Crystal record: Cs2KWF6 (Fm-3m)

This crystal was derived from Cs2NaWF6 (Fm-3m) by replacing Na by K.

Method
The geometry is from r2SCAN (our DFT code, 500 eV cutoff) under symmetry constraints. Values from PBEsol (our DFT code), r2SCAN+D3(BJ)+SOC (our DFT code) and the machine-learned potential PET-MAD-S 1.6 follow a separate relaxation.

Computing times, on virtual CPUs of a shared Intel Xeon server
Method | k-points | One run
r2SCAN (our DFT code) | 6×6×6 | 79 s on 1 CPU
PBEsol (our DFT code) | 6×6×6 | 34 s on 1 CPU
r2SCAN+D3(BJ)+SOC (our DFT code) | 6×6×6 | 2.5 min on 1 CPU
PET-MAD-S 1.6 | n/a | 1.3 s on 1 CPU
One run is the wall time to compute the 10-atom cell from scratch, at fixed geometry with those k-points, plus any analysis of its bands, orbitals and charges, which differs between methods.

The density of states is a broadened average over interpolated bands, and can be 20% or more from the value at the Fermi level itself.

Structure
The crystal is cubic (Fm-3m). Its primitive cell in POSCAR format:
Cs2KWF6
1.0
0 4.5922 4.5922
4.5922 0 4.5922
4.5922 4.5922 0
F K Cs W
6 1 2 1
Direct
0.7239 0.2761 0.2761
0.2761 0.7239 0.7239
0.2761 0.7239 0.2761
0.7239 0.2761 0.7239
0.2761 0.2761 0.7239
0.7239 0.7239 0.2761
0 0 0
0.25 0.25 0.25
0.75 0.75 0.75
0.5 0.5 0.5

Properties
Property | r2SCAN | PBEsol | r2SCAN+D3(BJ)+SOC | PET-MAD-S 1.6
Formation energy (eV/atom) | −2.588 | −2.379 | −2.644 | −2.645
Volume per atom (Å³) | 19.37 | 19.06 | 19.15 | 19.22
Density of states at E_F (states/eV per atom) | 1.63 | 1.61 | 1.08 | n/a
Highest phonon at Γ (cm⁻¹) | 536 | 531 | n/a | 529

It has no band gap in r2SCAN, and the states at the Fermi level are mainly W d. The hybrid HSE06 in our DFT code has no result, as its electronic state failed the program's own checks. The hybrid HSE06 in the program VASP has no result, as it failed a test of convergence.

Stability
At 0 K, r2SCAN finds it unstable, with imaginary vibration at the zone centre (down to 43i cm⁻¹).